Orthorhombic MoW3Ru10Cu2 from first principles

MoW3Ru10Cu2 was modelled from W2Ru5Ir (Amm2) by replacing Ir by Cu, then replacing 25% of the W by Mo in an ordered pattern.

Our DFT code relaxed the cell in r2SCAN, with our DFT code's soft PAW datasets, plane waves to 500 eV, Gaussian smearing of 0.1 eV. A copy was also relaxed with the hybrid HSE06 (our DFT code) and PBEsol (our DFT code).

Computing times, on virtual CPUs of a shared AMD EPYC server
Method | k-points | One run
r2SCAN (our DFT code) | 7×7×7 | 1.7 min on 4 CPUs
r2SCAN (VASP) | 7×7×7 | not given
PBEsol (our DFT code) | 7×7×7 | 4.7 min on 1 CPU
HSE06 (our DFT code) | 7×7×7 | 1.8 min on 16 CPUs
One run is the wall time to compute the 16-atom cell from scratch, at fixed geometry with those k-points, plus any analysis of its bands, orbitals and charges, which differs between methods.

HSE06 tends to make a metal's bands too wide and its moments too large, so a GGA is often nearer to measurement. The density of states is a broadened average over interpolated bands, and can be 20% or more from the value at the Fermi level itself.

The crystal is orthorhombic (Imm2). Its primitive cell in POSCAR format:
MoW3Ru10Cu2
1.0
0 -5.4671 0
4.3181 -2.7335 4.6757
-4.3181 -2.7335 4.6757
Ru Mo W Cu
10 1 3 2
Direct
0.4999 0.5001 0.5001
0.4999 0.0001 0.0001
0.5102 0.25 0.25
0.5106 0.7497 0.7497
0.9899 0.25 0.25
0.9899 0.7497 0.7497
0.3304 0.6679 0.1676
0.3304 0.1676 0.6679
0.8341 0.6679 0.1676
0.8341 0.1676 0.6679
0.9995 0.0005 0.0005
0.0005 0.4995 0.4995
0.3295 0.9204 0.4206
0.3295 0.4206 0.9204
0.8311 0.419 0.9189
0.8311 0.9189 0.419

At 0 K, PBEsol finds no imaginary vibration at the zone centre.

Property | Method and value
Formation energy (eV/atom) | r2SCAN gives 0.014, HSE06 gives 0.006, PBEsol gives 0.008
Volume per atom (Å³) | r2SCAN gives 13.80, HSE06 gives 13.61, PBEsol gives 13.62
Bulk modulus (GPa) | PBEsol gives 317
Density of states within 0.4 eV of E_F (states/eV per atom) | r2SCAN gives 0.73, HSE06 gives 0.54, PBEsol gives 0.77

It has no band gap in r2SCAN, and the states at the Fermi level are mainly Ru d. It has none in HSE06 either.